PbCuSe2 (P4/mmm)

This crystal was built from SnCuSe2 (P4/mmm; itself made from AgSnS2 by substitution) by replacing Sn by Pb.

Our DFT code relaxed the cell in PBEsol, with our DFT code's soft PAW datasets, plane waves to 420 eV, Gaussian smearing of 0.1 eV. A copy was also relaxed with the machine-learned potential MACE-MPA-0 and r2SCAN (our DFT code).

Computing times, on virtual CPUs of a shared Intel Xeon (Granite Rapids) server
Method | k-points | One run
PBEsol (our DFT code) | 9×9×7 | 36 s on 1 CPU
r2SCAN (our DFT code) | 9×9×7 | 58 s on 1 CPU
MACE-MPA-0 | n/a | under 1 s on 1 CPU
One run is the wall time to compute the 4-atom cell from scratch, at fixed geometry with those k-points, plus any analysis of its bands, orbitals and charges, which differs between methods.

A machine-learned potential finds that this structure, once disturbed, distorts and gains at least 180 meV per atom. The density of states is a broadened average over interpolated bands, and can be 20% or more from the value at the Fermi level itself. The Fermi velocity is from interpolated bands, which at times puts it 10 to 20% too low.

data_PbCuSe2
_symmetry_space_group_name_H-M 'P4/mmm'
_symmetry_Int_Tables_number 123
_cell_length_a 4.002
_cell_length_b 4.002
_cell_length_c 5.607
_cell_angle_alpha 90
_cell_angle_beta 90
_cell_angle_gamma 90
loop_
_atom_site_label
_atom_site_fract_x
_atom_site_fract_y
_atom_site_fract_z
Cu1 0 0 0
Se1 0 0 0.5
Se2 0.5 0.5 0
Pb1 0.5 0.5 0.5

At 0 K, PBEsol finds it unstable, with imaginary vibration at the zone centre (down to 79i cm⁻¹).

Property | PBEsol | MACE-MPA-0 | r2SCAN
Formation energy (eV/atom) | −0.040 | −0.083 | −0.140
Volume per atom (Å³) | 22.45 | 23.75 | 23.25
Bulk modulus (GPa) | n/a | 55 | n/a
Density of states at E_F (states/eV per atom) | 0.60 | n/a | 0.63
Highest phonon at Γ (cm⁻¹) | 182 | 161 | n/a
Mean Fermi velocity (10⁵ m/s) | 5.0 | n/a | 4.8

It has no band gap in PBEsol, and the states at the Fermi level are mainly Se p and Cu d. Local-orbital RPBE in the program SIESTA disagrees on the volume per atom, giving 25.47 Å³.